Crystal record: YZnIn (P63mc)

This crystal was modelled from LaZnIn (P63mc) by replacing La by Y.

Method
We optimised the atoms and lattice with plane-wave PBEsol, keeping the symmetry. For comparison we relaxed it with the hybrid HSE06.

Computing times, on virtual CPUs of a shared AMD EPYC server
Method | k-points | One run
PBEsol | 10×10×5 | 27 s on 1 CPU
r2SCAN | 10×10×5 | 40 s on 1 CPU
HSE06 | 8×8×4 | 1.9 min on 4 CPUs
One run is the wall time to compute the 6-atom cell from scratch, at fixed geometry with those k-points, plus any analysis of its bands, orbitals and charges, which differs between methods.

The plasma energy is the unscreened one, from the bands' slopes on the Fermi surface, which was sampled on a fine grid of its own, and not on the k-mesh. It is not the plasmon's energy, which is shifted by transitions between bands. Among metals that have been measured, Drude fits to optical data mostly come within 10% of such values for simple and noble metals. They are up to about 40% lower for transition metals and their compounds, and lower still for strongly correlated ones. The mean over directions is a root mean square, and can be far from the value in any one direction: here the values in the basal plane and along c differ by a factor of up to 1.7. The resistivity is only the part that phonons cause in a perfect, ordered crystal, by the Boltzmann equation with harmonic phonons and no thermal expansion. In tests, half of 74 compounds measured 1.1 to 2 times r2SCAN's value, or 1.2 to 2.1 times PBEsol's, in part from their defects. A quarter measured more, carbides often several times as much, and a few about a third less than was computed. The mean over directions is the inverse of the mean conductivity, and is near a polycrystal's value. HSE06 tends to make a metal's bands too wide and its moments too large, so a GGA is often nearer to measurement.

Structure
{"space_group": "P63mc (No. 186)", "abc_angstrom": [4.582, 4.582, 7.212], "angles": [90, 90, 120], "sites": [["Zn", "2b", 0.3333, 0.6667, 0.1985], ["In", "2b", 0.6667, 0.3333, 0.2774], ["Y", "2a", 0, 0, 0.0023]]}

Properties
Method | Formation energy (eV/atom) | Volume per atom (Å³) | Resistivity from phonons at 300 K (mean over directions), in μΩ cm | Drude plasma energy (mean over directions), in eV
PBEsol | −0.530 | 21.85 | 17.4 | 2.51
HSE06 | −0.589 | 22.83 | n/a | n/a

It has no band gap in PBEsol, and the states at the Fermi level are mainly Y d. It has none in HSE06 either.

Stability
At 0 K, PBEsol finds no imaginary vibration in a supercell of 108 atoms.